Relaxed structures: Ga2AlAs3

The Al and Ga atoms of Ga2AlAs3 were arranged in different patterns on the sites that they share. All patterns used one cell of 12 atoms with 6 of these sites, and the atoms and the lattice relaxed.

Ga2AlAs3 (P3m1), P3m1 order with 17% unlike pairs, relaxed in PBE (VASP):
{"group": "P3m1", "cell": {"a": 4.049, "c": 20.004}, "sites": [["Al", "1a", 0, 0, 0.3328], ["Al", "1c", "2/3", "1/3", 0.1667], ["As", "1a", 0, 0, 0.1254], ["As", "1a", 0, 0, 0.4573], ["As", "1a", 0, 0, 0.7914], ["As", "1c", "2/3", "1/3", 0.2912], ["As", "1c", "2/3", "1/3", 0.6245], ["As", "1c", "2/3", "1/3", 0.9584], ["Ga", "1a", 0, 0, 0.0006], ["Ga", "1a", 0, 0, 0.6665], ["Ga", "1c", "2/3", "1/3", 0.4997], ["Ga", "1c", "2/3", "1/3", 0.8335]]}

Ga2AlAs3 (P63mc), relaxed in PBE (VASP):
{"group": "P6_3mc", "cell": {"a": 4.049, "c": 20.006}, "sites": [["Al", "2b", "1/3", "2/3", 0.8322], ["As", "2b", "1/3", "2/3", 0.291], ["As", "2b", "1/3", "2/3", 0.624], ["As", "2b", "1/3", "2/3", 0.9568], ["Ga", "2b", "1/3", "2/3", 0.1662], ["Ga", "2b", "1/3", "2/3", 0.4993]]}

Ga2AlAs3 (P3m1), P3m1 order with 33% unlike pairs, relaxed in PBE (VASP):
{"group": "P3m1", "cell": {"a": 4.049, "c": 20.005}, "sites": [["Al", "1a", 0, 0, 0.3323], ["Al", "1a", 0, 0, 0.6654], ["As", "1a", 0, 0, 0.1241], ["As", "1a", 0, 0, 0.457], ["As", "1a", 0, 0, 0.79], ["As", "1c", "2/3", "1/3", 0.2912], ["As", "1c", "2/3", "1/3", 0.6243], ["As", "1c", "2/3", "1/3", 0.9573], ["Ga", "1a", 0, 0, 0.9993], ["Ga", "1c", "2/3", "1/3", 0.1663], ["Ga", "1c", "2/3", "1/3", 0.4995], ["Ga", "1c", "2/3", "1/3", 0.8324]]}
